Relaxed structures: Ba2UCoO6

In Ba2UCoO6, one O atom in 24 was replaced by N or S. All runs used one cell of 40 atoms, in which the atoms and the lattice relaxed.

Ba2UCoO6 (Fm-3m), spin-polarized, relaxed in PBEsol:
{"group": "Fm-3m", "cell": {"a": 8.269}, "sites": [["Ba", "8c", 0.25, 0.25, 0.25], ["Co", "4a", 0, 0, 0], ["O", "24e", 0, 0, 0.248], ["U", "4b", 0, 0, 0.5]]}

Ba2UCoO6 (Fm-3m), spin-polarized, relaxed in r2SCAN:
{"group": "Fm-3m", "cell": {"a": 8.346}, "sites": [["Ba", "8c", 0.25, 0.25, 0.25], ["Co", "4a", 0, 0, 0], ["O", "24e", 0, 0, 0.2497], ["U", "4b", 0, 0, 0.5]]}

S substituting for O in Ba2UCoO6 (Fm-3m), 1 in 24, spin-polarized, relaxed in PBEsol:
{"group": "P4mm", "cell": {"a": 8.196, "c": 8.569}, "sites": [["Ba", "4d", 0.2394, 0.2394, 0.7461], ["Ba", "4d", 0.2493, 0.2493, 0.2468], ["Co", "1a", 0, 0, 0.0001], ["Co", "1b", 0.5, 0.5, 0.0234], ["Co", "2c", 0, 0.5, 0.4935], ["O", "1a", 0, 0, 0.2484], ["O", "1a", 0, 0, 0.7414], ["O", "1b", 0.5, 0.5, 0.2436], ["O", "2c", 0, 0.5, 0.2438], ["O", "2c", 0, 0.5, 0.7592], ["O", "4e", 0, 0.2482, 0.9975], ["O", "4e", 0, 0.2537, 0.4986], ["O", "4f", 0.2492, 0.5, 0.489], ["O", "4f", 0.2608, 0.5, 0.0191], ["S", "1b", 0.5, 0.5, 0.7781], ["U", "1a", 0, 0, 0.4932], ["U", "1b", 0.5, 0.5, 0.4857], ["U", "2c", 0, 0.5, 0.0022]]}

S substituting for O in Ba2UCoO6 (Fm-3m), 1 in 24, spin-polarized, relaxed in r2SCAN (doubtful):
{"group": "P4mm", "cell": {"a": 8.286, "c": 8.812}, "sites": [["Ba", "4d", 0.2397, 0.2397, 0.7493], ["Ba", "4d", 0.2485, 0.2485, 0.2467], ["Co", "1a", 0, 0, 0.004], ["Co", "1b", 0.5, 0.5, 0.0213], ["Co", "2c", 0, 0.5, 0.4914], ["O", "1a", 0, 0, 0.2589], ["O", "1a", 0, 0, 0.7321], ["O", "1b", 0.5, 0.5, 0.2502], ["O", "2c", 0, 0.5, 0.2403], ["O", "2c", 0, 0.5, 0.7654], ["O", "4e", 0, 0.2454, 0.9995], ["O", "4e", 0, 0.2524, 0.4985], ["O", "4f", 0.2488, 0.5, 0.0173], ["O", "4f", 0.2488, 0.5, 0.486], ["S", "1b", 0.5, 0.5, 0.7665], ["U", "1a", 0, 0, 0.4944], ["U", "1b", 0.5, 0.5, 0.4817], ["U", "2c", 0, 0.5, 0.0037]]}
